Relaxed structures: CsPbBr3

Shear strain was applied to CsPbBr3 between [110] and [001]. The strain is the decrease of the right angle between them, in hundredths of a radian. Only the atoms relaxed in the strained cells.

CsPbBr3 (Pm-3m), unstable to distortion according to a learned potential, relaxed in WC (Quantum ESPRESSO):
{"group": "Pm-3m", "cell": {"a": 5.889}, "sites": [["Br", "3c", 0, 0.5, 0.5], ["Cs", "1a", 0, 0, 0], ["Pb", "1b", 0.5, 0.5, 0.5]]}

CsPbBr3 (Pm-3m), +1.5% shear strain between [110] and [001], relaxed in PBEsol (VASP):
{"group": "C2/m", "cell": {"a": 8.318, "b": 8.318, "c": 5.882, "beta": 90.86}, "sites": [["Br", "2b", 0, 0.5, 0], ["Br", "4f", 0.25, 0.25, 0.5], ["Cs", "2a", 0, 0, 0], ["Pb", "2d", 0, 0.5, 0.5]]}

CsPbBr3 (Pm-3m), +3% shear strain between [110] and [001], relaxed in PBEsol (VASP):
{"group": "C2/m", "cell": {"a": 8.319, "b": 8.318, "c": 5.882, "beta": 91.72}, "sites": [["Br", "2b", 0, 0.5, 0], ["Br", "4f", 0.25, 0.25, 0.5], ["Cs", "2a", 0, 0, 0], ["Pb", "2d", 0, 0.5, 0.5]]}

CsPbBr3 (Pm-3m), +4.5% shear strain between [110] and [001], relaxed in PBEsol (VASP):
{"group": "C2/m", "cell": {"a": 8.32, "b": 8.318, "c": 5.883, "beta": 92.58}, "sites": [["Br", "2b", 0, 0.5, 0], ["Br", "4f", 0.25, 0.25, 0.5], ["Cs", "2a", 0, 0, 0], ["Pb", "2d", 0, 0.5, 0.5]]}

CsPbBr3 (Pm-3m), +4.5% shear strain between [110] and [001], relaxed in WC (Quantum ESPRESSO):
{"group": "C2/m", "cell": {"a": 8.331, "b": 8.329, "c": 5.891, "beta": 92.58}, "sites": [["Br", "2b", 0, 0.5, 0], ["Br", "4f", 0.25, 0.25, 0.5], ["Cs", "2a", 0, 0, 0], ["Pb", "2d", 0, 0.5, 0.5]]}
